Crystal record: Ti3V3MoMn (R-3)

Ti3V3MoMn was modelled from V6MoFe (Pm-3) by making a 2 + 2 superlattice of V and Ti (111) planes, then replacing Fe by Mn.

Method
We optimised the atoms and lattice with plane-wave r2SCAN in our DFT code, keeping the symmetry. For comparison we relaxed it with the hybrid HSE06 (our DFT code).

Computing times, on virtual CPUs of a shared AMD EPYC server
Method | k-points | One run
r2SCAN (our DFT code) | 6×6×6 | 2.5 min on 1 CPU
r2SCAN (VASP) | 6×6×6 | not given
r2SCAN (our DFT code, second run) | 6×6×6 | 1.9 min on 1 CPU
HSE06 (our DFT code) | 6×6×6 | 2.5 min on 12 CPUs
One run is the wall time to compute the 16-atom cell from scratch, at fixed geometry with those k-points, plus any analysis of its bands, orbitals and charges, which differs between methods.

The properties listed below are for a state with no moment on Mn. The formation energy's elemental references include antiferromagnetic fcc Mn. HSE06 tends to make a metal's bands too wide and its moments too large, so a GGA is often nearer to measurement. The density of states is a broadened average over interpolated bands, and can be 20% or more from the value at the Fermi level itself.

Structure
The crystal is trigonal (R-3). Its primitive cell in POSCAR format:
Ti3V3MoMn
1.0
0 -3.8464 -6.0427
3.3311 -1.9232 6.0427
-3.3311 -1.9232 6.0427
Ti V Mn Mo
6 6 2 2
Direct
0.6072 0.1205 0.8519
0.3928 0.8795 0.1481
0.8795 0.8519 0.3928
0.1205 0.1481 0.6072
0.1481 0.3928 0.1205
0.8519 0.6072 0.8795
0.0986 0.6159 0.3703
0.9014 0.3841 0.6297
0.3841 0.3703 0.9014
0.6159 0.6297 0.0986
0.6297 0.9014 0.6159
0.3703 0.0986 0.3841
0.2529 0.7471 0.7471
0.7471 0.2529 0.2529
0 0 0
0.5 0.5 0.5

Properties
Formation energy (eV/atom): r2SCAN gives 0.088, HSE06 gives 0.272
Volume per atom (Å³): r2SCAN gives 14.52, HSE06 gives 14.44
Density of states within 0.4 eV of E_F (states/eV per atom): r2SCAN gives 1.07, HSE06 gives 0.68

It has no band gap in r2SCAN, and the states at the Fermi level are mainly Ti d and V d. It has none in HSE06 either.

Stability
At 0 K, PBEsol in our DFT code finds no imaginary vibration at the zone centre. In r2SCAN it is unstable against its elements.